LaSVO6 (C2/c)

The starting structure is that of LaCrTeO6 (P-31c), with Cr replaced by V, and Te replaced by S.

Method
VASP relaxed the atoms and the lattice in PBE+U, with PBE PAW potentials (O, S, V_pv, La), a 520 eV cutoff, Gaussian smearing of 0.05 eV, U = 3.25 eV on V d and 5×5×2 k-points along the computed cell's own vectors. r2SCAN was run once at that geometry, with no U, from the same starting spins. The spins are collinear and spin–orbit coupling is left out, so no moment has an orbital part. An atom's moment is the part within a sphere round it, so the atoms' moments needn't add up to the cell's. In a test, such moments on V to Ni lay typically 0.2 to 0.4 μB from measured ordered moments. In a test, a search of spin orders like the one below ended with antiparallel spins for three in four known antiferromagnets, and with parallel ones for seven in eight ferromagnets.

Computing times, on virtual CPUs of a shared Intel Xeon server
Method | k-points | Work | Runs | Total CPU time
PBE+U (VASP) | 5×5×2 | 1 cell of 18 atoms, relaxed | 16 | 4.3 h
r2SCAN (VASP) | 5×5×2 | 1 cell of 18 atoms, fixed geometry | 1 | 1.9 h
A total includes any relaxation, mostly from another method's geometry, and further runs for band edges, spin states, other properties or references, whose cells and meshes can differ.

The PBE+U formation energy is against the pure elements, each relaxed by the same method but with no U on V. It includes the fitted corrections of Wang et al. (2021) that the Materials Project uses: −0.687 eV for each O and −1.700 eV for each V. In a test on known compounds, such values lay typically 0.05 eV per atom from measured enthalpies, and over 0.18 in one case of ten. It doesn't show whether the crystal is stable against other compounds.

Structure
The crystal is monoclinic (C2/c). Its 18-atom cell in extended XYZ format, in Å:
18
Lattice="5.0795 0 0.0467 -2.5397 4.28 -0.0234 0.0947 0 10.1038" pbc="T T T"
O 1.799 2.582 3.513
O 3.955 1.544 3.562
O 1.938 0.212 3.507
O 0.836 1.676 6.596
O -1.319 2.714 6.547
O 0.697 4.047 6.602
O 1.173 1.544 1.519
O 3.329 2.582 1.568
O 3.19 0.212 1.574
O 1.463 2.714 8.591
O -0.693 1.676 8.542
O -0.554 4.047 8.536
S 0.072 2.824 7.569
S 2.564 1.434 2.541
V 0.024 2.793 2.517
V 2.611 1.465 7.593
La 2.588 4.269 5.067
La 2.635 4.269 10.119

Spin moments in μB, in the same order of atoms:
PBE+U: 0.00 −0.02 0.00 0.00 −0.02 0.00 −0.02 0.00 0.00 −0.02 0.00 0.00 0.03 0.03 1.85 1.85 0.01 0.01
r2SCAN: 0.01 −0.03 0.01 0.01 −0.03 0.01 −0.03 0.01 0.01 −0.03 0.01 0.01 0.04 0.04 1.78 1.78 0.01 0.01

Results
Net spin moment of the 18-atom cell: PBE+U gives 4.00 μB, r2SCAN gives 4.00 μB
Formation energy: PBE+U gives −2.441 eV/atom
Volume: PBE+U gives 12.20 Å³ per atom

In PBE+U the state given has parallel spins, and a gap at the computed k-points. Its spins started with sizes of 3 μB on V. The crystal was first relaxed from a start with parallel spins, and one other pattern of signs was then tried at that geometry. The first state was taken further. The other had antiparallel spins that cancel, and lay within 1 meV per atom of V of it, above or below. So small a difference leaves the true order open. While the symmetry was kept, the lowest of these states had partly filled d levels and no gap. So it was relaxed again with no symmetry, which lets the d orbitals fill otherwise. That lowered it by 54 meV per atom, and gave the structure and values here. The orders weren't compared again. Any distortions of under 0.02 Å were then averaged out. The crystal started in the space group P-31c and ended in C2/c. That change may belong to this one state at 0 K, and need not be seen in a sample.